Relaxed structures: Sr2CaAu2

Films of Sr2CaAu2 were cut with (100) or (101) faces. Each has the bulk's composition, and bare surfaces. Indices refer to the conventional cell of the ordered crystal (P4/mbm). The in-plane lattice was held at the bulk's, and all atoms relaxed.

The (100) surface of Sr2CaAu2 (P4/mbm), 12.1 Å film, relaxed in PBEsol:
15
Lattice="8.0902 0 0 0 4.4912 0 0 0 23.7641" pbc="T T F"
Sr 0.994 0 6.424
Au 6.982 2.246 7.122
Ca 4.089 2.246 7.71
Au 1.204 2.246 8.751
Sr 6.75 0 9.293
Sr 2.726 0 10.484
Au 5.092 2.246 10.848
Ca 0 2.246 11.882
Au 2.998 2.246 12.916
Sr 5.364 0 13.28
Sr 1.34 0 14.471
Au 6.886 2.246 15.014
Ca 4.001 2.246 16.054
Au 1.108 2.246 16.642
Sr 7.097 0 17.34

The (101) surface of Sr2CaAu2 (P4/mbm), 11.8 Å film, relaxed in PBEsol:
30
Lattice="8.0902 0 0 0 9.2532 0 0 0 24.1142" pbc="T T F"
Sr 2.564 3.363 6.622
Au 7.037 7.511 6.994
Ca 4.239 6.58 7.095
Au 1.176 5.907 7.745
Sr 5.507 0.942 7.81
Sr 1.309 9.026 8.466
Au 5.022 4.085 8.609
Ca 8.001 3.355 9.094
Au 2.936 2.262 9.519
Sr 6.734 6.69 9.859
Sr 2.702 5.515 10.413
Au 7.04 0.671 10.537
Ca 4.046 8.986 11.038
Au 1.047 8.091 11.531
Sr 5.363 3.169 11.754
Sr 1.317 2.013 12.36
Au 5.092 6.344 12.583
Ca 0.001 5.449 13.076
Au 2.995 4.511 13.577
Sr 6.747 8.92 13.701
Sr 2.689 7.745 14.255
Au 6.981 2.92 14.595
Ca 3.956 1.827 15.02
Au 0.977 1.097 15.505
Sr 5.354 5.409 15.648
Sr 1.462 4.241 16.304
Au 5.221 8.529 16.369
Ca 0.194 7.855 17.019
Au 2.992 6.925 17.12
Sr 6.609 1.82 17.493
